TiTaBi (P4/nmm)

This crystal was modelled from TiNbSb (I4mm) by relaxing it anew from a structure of space group P4/nmm, then replacing Sb by Bi, then replacing Nb by Ta.

We optimised the atoms and lattice with plane-wave r2SCAN in our DFT code, keeping the symmetry. For comparison we relaxed it with the hybrid HSE06 (our DFT code), PBEsol (our DFT code) and the machine-learned potential SevenNet-0.

Computing times, on virtual CPUs of a shared AMD EPYC server
Method | k-points | One run
r2SCAN (our DFT code) | 10×10×4 | 45 s on 1 CPU
r2SCAN (VASP) | 10×10×4 | not given
PBEsol (our DFT code) | 10×10×4 | 29 s on 1 CPU
rSCAN (VASP) | 10×10×4 | not given
MS-PBEl (VASP) | 10×10×4 | not given
HSE06 (our DFT code) | 10×10×4 | 55 s on 6 CPUs
SevenNet-0 | n/a | under 1 s on 1 CPU
One run is the wall time to compute the 6-atom cell from scratch, at fixed geometry with those k-points, plus any analysis of its bands, orbitals and charges, which differs between methods.

HSE06 tends to make a metal's bands too wide and its moments too large, so a GGA is often nearer to measurement. The density of states is a broadened average over interpolated bands, and can be 20% or more from the value at the Fermi level itself. The k-mesh alone can make changes of about 3% in the density of states, so its trend here is hardly resolved. A review of the runs doubts the density of states, as the average over energy may be far from the value at the Fermi level itself, and can even change the other way.

The crystal is tetragonal (P4/nmm). Its primitive cell in fractional coordinates:
a, b, c = 3.605, 3.605, 9.09 Å; α, β, γ = 90°, 90°, 90°
Ti 0.5 0 0.0792
Ti 0 0.5 0.9208
Ta 0.5 0 0.426
Ta 0 0.5 0.574
Bi 0.5 0 0.7604
Bi 0 0.5 0.2396

Formation energy (eV/atom): r2SCAN gives 0.076, HSE06 gives 0.033, PBEsol gives 0.044, SevenNet-0 gives 0.085
Volume per atom (Å³): r2SCAN gives 19.68, HSE06 gives 19.41, PBEsol gives 19.26, SevenNet-0 gives 20.05
Bulk modulus (GPa): PBEsol gives 133, SevenNet-0 gives 110
Density of states within 0.4 eV of E_F (states/eV per atom): r2SCAN gives 0.63, HSE06 gives 0.44, PBEsol gives 0.71
Shear modulus (GPa): PBEsol gives 72, SevenNet-0 gives 37
Debye temperature from elasticity (K): PBEsol gives 295, SevenNet-0 gives 216

It has no band gap in r2SCAN, and the states at the Fermi level are mainly Ti d and Ta d. It has none in HSE06 either.

At 0 K, PBEsol finds no imaginary vibration at the zone centre. In r2SCAN it is unstable against its elements.